Relaxed structures: TeAsCl

In TeAsCl, every Cl atom was replaced by F or Br. Each began in the structure of TeAsCl, and the atoms and the lattice relaxed within its symmetry.

TeAsCl (P3m1), relaxed in rVV10 (VASP):
{"group": "P3m1", "cell": {"a": 3.988, "c": 6.019}, "sites": [["As", "1b", "1/3", "2/3", 0.0052], ["Cl", "1a", 0, 0, 0.7227], ["Te", "1c", "2/3", "1/3", 0.2736]]}

TeAsCl (P3m1), relaxed in LDA (our DFT code):
{"group": "P3m1", "cell": {"a": 3.842, "c": 5.891}, "sites": [["As", "1b", "1/3", "2/3", 0.0015], ["Cl", "1a", 0, 0, 0.7282], ["Te", "1c", "2/3", "1/3", 0.2717]]}

TeAsCl (P3m1), relaxed in BEEF-vdW (VASP):
{"group": "P3m1", "cell": {"a": 3.967, "c": 6.44}, "sites": [["As", "1b", "1/3", "2/3", 0.003], ["Cl", "1a", 0, 0, 0.7451], ["Te", "1c", "2/3", "1/3", 0.2533]]}

TeAsF (P3m1), unstable to distortion according to a learned potential, relaxed in rVV10 (VASP) (doubtful: it relaxed to a cell whose proportions differ from the given one's by over 8%):
{"group": "P3m1", "cell": {"a": 3.899, "c": 4.927}, "sites": [["As", "1b", "1/3", "2/3", 0.9674], ["F", "1a", 0, 0, 0.7386], ["Te", "1c", "2/3", "1/3", 0.2955]]}

TeAsF (P3m1), unstable to distortion according to a learned potential, relaxed in r2SCAN+D3(BJ) (our DFT code):
{"group": "P3m1", "cell": {"a": 3.82, "c": 4.935}, "sites": [["As", "1b", "1/3", "2/3", 0.9659], ["F", "1a", 0, 0, 0.7493], ["Te", "1c", "2/3", "1/3", 0.2862]]}

TeAsF (P3m1), unstable to distortion according to a learned potential, relaxed in LDA (our DFT code):
{"group": "P3m1", "cell": {"a": 3.765, "c": 4.81}, "sites": [["As", "1b", "1/3", "2/3", 0.9622], ["F", "1a", 0, 0, 0.7461], ["Te", "1c", "2/3", "1/3", 0.2932]]}

TeAsF (P3m1), unstable to distortion according to a learned potential, relaxed in BEEF-vdW (VASP):
{"group": "P3m1", "cell": {"a": 3.847, "c": 5.414}, "sites": [["As", "1b", "1/3", "2/3", 0.9679], ["F", "1a", 0, 0, 0.764], ["Te", "1c", "2/3", "1/3", 0.2695]]}

TeAsBr (P3m1), relaxed in HSE06+D3 (VASP):
{"group": "P3m1", "cell": {"a": 3.924, "c": 6.458}, "sites": [["As", "1b", "1/3", "2/3", 0.01], ["Br", "1a", 0, 0, 0.7386], ["Te", "1c", "2/3", "1/3", 0.2527]]}

TeAsBr (P3m1), relaxed in rVV10 (VASP):
{"group": "P3m1", "cell": {"a": 4.04, "c": 6.323}, "sites": [["As", "1b", "1/3", "2/3", 0.0134], ["Br", "1a", 0, 0, 0.721], ["Te", "1c", "2/3", "1/3", 0.267]]}

TeAsBr (P3m1), relaxed in LDA (our DFT code):
{"group": "P3m1", "cell": {"a": 3.891, "c": 6.141}, "sites": [["As", "1b", "1/3", "2/3", 0.0101], ["Br", "1a", 0, 0, 0.7243], ["Te", "1c", "2/3", "1/3", 0.267]]}

TeAsBr (P3m1), relaxed in BEEF-vdW (VASP):
{"group": "P3m1", "cell": {"a": 4.021, "c": 6.796}, "sites": [["As", "1b", "1/3", "2/3", 0.0107], ["Br", "1a", 0, 0, 0.745], ["Te", "1c", "2/3", "1/3", 0.2457]]}

TeAsBr (P3m1), held on the lattice of TeAsCl, relaxed in HSE06+D3 (VASP):
{"group": "P3m1", "cell": {"a": 3.876, "c": 6.179}, "sites": [["As", "1b", "1/3", "2/3", 0.0115], ["Br", "1a", 0, 0, 0.7243], ["Te", "1c", "2/3", "1/3", 0.2655]]}

TeAsBr (P3m1), held on the lattice of TeAsCl, relaxed in rVV10 (VASP):
{"group": "P3m1", "cell": {"a": 3.988, "c": 6.019}, "sites": [["As", "1b", "1/3", "2/3", 0.0146], ["Br", "1a", 0, 0, 0.7082], ["Te", "1c", "2/3", "1/3", 0.2785]]}

TeAsBr (P3m1), held on the lattice of TeAsCl, relaxed in r2SCAN+D3(BJ) (our DFT code):
{"group": "P3m1", "cell": {"a": 3.892, "c": 6.113}, "sites": [["As", "1b", "1/3", "2/3", 0.0129], ["Br", "1a", 0, 0, 0.7188], ["Te", "1c", "2/3", "1/3", 0.2696]]}

TeAsBr (P3m1), held on the lattice of TeAsCl, relaxed in LDA (our DFT code):
{"group": "P3m1", "cell": {"a": 3.842, "c": 5.891}, "sites": [["As", "1b", "1/3", "2/3", 0.0114], ["Br", "1a", 0, 0, 0.7119], ["Te", "1c", "2/3", "1/3", 0.2782]]}

TeAsBr (P3m1), held on the lattice of TeAsCl, relaxed in BEEF-vdW (VASP):
{"group": "P3m1", "cell": {"a": 3.967, "c": 6.447}, "sites": [["As", "1b", "1/3", "2/3", 0.0126], ["Br", "1a", 0, 0, 0.7274], ["Te", "1c", "2/3", "1/3", 0.2613]]}
